Relaxed structures: Ni2GaBi

Films of Ni2GaBi with (100) faces were cut to different thicknesses. Each has the bulk's composition, and bare surfaces. Indices refer to the conventional cell of the ordered crystal (Pmn21). The in-plane lattice was held at the bulk's, and all atoms relaxed.

The (100) surface of Ni2GaBi (Pmn21), 4.0 Å film, relaxed in PBE (Quantum ESPRESSO):
8
Lattice="6.2329 0 0 0 5.1844 0 0 0 15.0236" pbc="T T F"
Ga 5.768 1.968 6.373
Bi 2.576 0.67 6.452
Ni 5.46 4.357 6.559
Ni 1.543 3.374 6.883
Ni 4.69 0.782 8.14
Ni 0.773 1.765 8.464
Bi 3.657 3.262 8.572
Ga 0.465 4.56 8.651

The (100) surface of Ni2GaBi (Pmn21), 8.1 Å film, relaxed in PBE (Quantum ESPRESSO):
16
Lattice="6.2329 0 0 0 5.1844 0 0 0 19.0709" pbc="T T F"
Bi 2.435 0.634 6.358
Ga 5.74 1.932 6.624
Ni 5.507 4.605 6.612
Ni 1.419 3.378 6.738
Bi 3.589 3.279 8.374
Ni 4.658 0.735 8.517
Ni 1.181 1.708 8.584
Ga 0.488 4.467 8.689
Ga 5.745 1.875 10.382
Ni 5.052 4.3 10.487
Ni 1.575 3.327 10.554
Bi 2.643 0.687 10.697
Ni 4.814 0.786 12.333
Ga 0.493 4.524 12.447
Ni 0.726 2.013 12.459
Bi 3.798 3.226 12.713
